Crystal record: SrLa2Al2 (Cmmm)

SrLa2Al2 was modelled from CaLa2Al2 (Cmmm) by replacing Ca by Sr.

Method
We optimised the atoms and lattice with plane-wave PBEsol in our DFT code, keeping the symmetry. For comparison we relaxed it with the machine-learned potential PET-MAD-S 1.6.

Computing times, on virtual CPUs of a shared AMD EPYC server
Method | k-points | One run
PBEsol (our DFT code) | 9×9×9 | 43 s on 1 CPU
r2SCAN+SOC (VASP) | 9×9×9 | not given
mBEEF (VASP) | 9×9×9 | not given
HSE06 (our DFT code) | 7×7×7 | 43 s on 4 CPUs
HISS (our DFT code) | 7×7×7 | 52 s on 4 CPUs
PET-MAD-S 1.6 | n/a | under 1 s on 1 CPU
One run is the wall time to compute the 5-atom cell from scratch, at fixed geometry with those k-points, plus any analysis of its bands, orbitals and charges, which differs between methods.

The plasma energy is the unscreened one, from the bands' slopes on the Fermi surface, which was sampled on a fine grid of its own, and not on the k-mesh. It is not the plasmon's energy, which is shifted by transitions between bands. Among metals that have been measured, Drude fits to optical data mostly come within 10% of such values for simple and noble metals. They are up to about 40% lower for transition metals and their compounds, and lower still for strongly correlated ones. The mean over directions is a root mean square. The resistivity is only the part that phonons cause in a perfect, ordered crystal, by the Boltzmann equation with harmonic phonons and no thermal expansion. In tests, half of 74 compounds measured 1.1 to 2 times r2SCAN's value, or 1.2 to 2.1 times PBEsol's, in part from their defects. A quarter measured more, carbides often several times as much, and a few about a third less than was computed. The mean over directions is the inverse of the mean conductivity, and is near a polycrystal's value.

Properties
Property | Method and value
Formation energy (eV/atom) | PBEsol gives −0.212, PET-MAD-S 1.6 gives −0.309
Volume per atom (Å³) | PBEsol gives 32.98, PET-MAD-S 1.6 gives 33.25
Resistivity from phonons at 300 K (mean over directions), in μΩ cm | PBEsol gives 91.1
Drude plasma energy (mean over directions), in eV | PBEsol gives 2.59

It has no band gap in PBEsol. It has none in HSE06 or HISS either.

Stability
At 0 K, PBEsol finds no imaginary vibration in a supercell of 135 atoms.

Structure
Orthorhombic, Cmmm (No. 65), with a = 4.279 Å, b = 16.922 Å, c = 4.555 Å
Al 4i (0, 0.2044, 0)
Sr 2a (0, 0, 0)
La 4j (0, 0.3452, 1/2)